Relaxed structures: LuFe2B2

In LuFe2B2, every Lu atom was replaced by Mg, Y or Er. Each began in the structure of LuFe2B2, and the atoms and the lattice relaxed within its symmetry.

LuFe2B2 (I4/mmm), spin-polarized, relaxed in PBE (VASP):
{"group": "I4/mmm", "cell": {"a": 3.459, "c": 9.253}, "sites": [["B", "4e", 0, 0, 0.39], ["Fe", "4d", 0, 0.5, 0.25], ["Lu", "2a", 0, 0, 0]]}

YFe2B2 (I4/mmm), spin-polarized, relaxed in PBE (VASP):
{"group": "I4/mmm", "cell": {"a": 3.609, "c": 9.426}, "sites": [["B", "4e", 0, 0, 0.341], ["Fe", "4d", 0, 0.5, 0.25], ["Y", "2a", 0, 0, 0]]}

MgFe2B2 (I4/mmm), held on the lattice of LuFe2B2, spin-polarized, relaxed in PBE (VASP):
{"group": "I4/mmm", "cell": {"a": 3.459, "c": 9.253}, "sites": [["B", "4e", 0, 0, 0.3947], ["Fe", "4d", 0, 0.5, 0.25], ["Mg", "2a", 0, 0, 0]]}
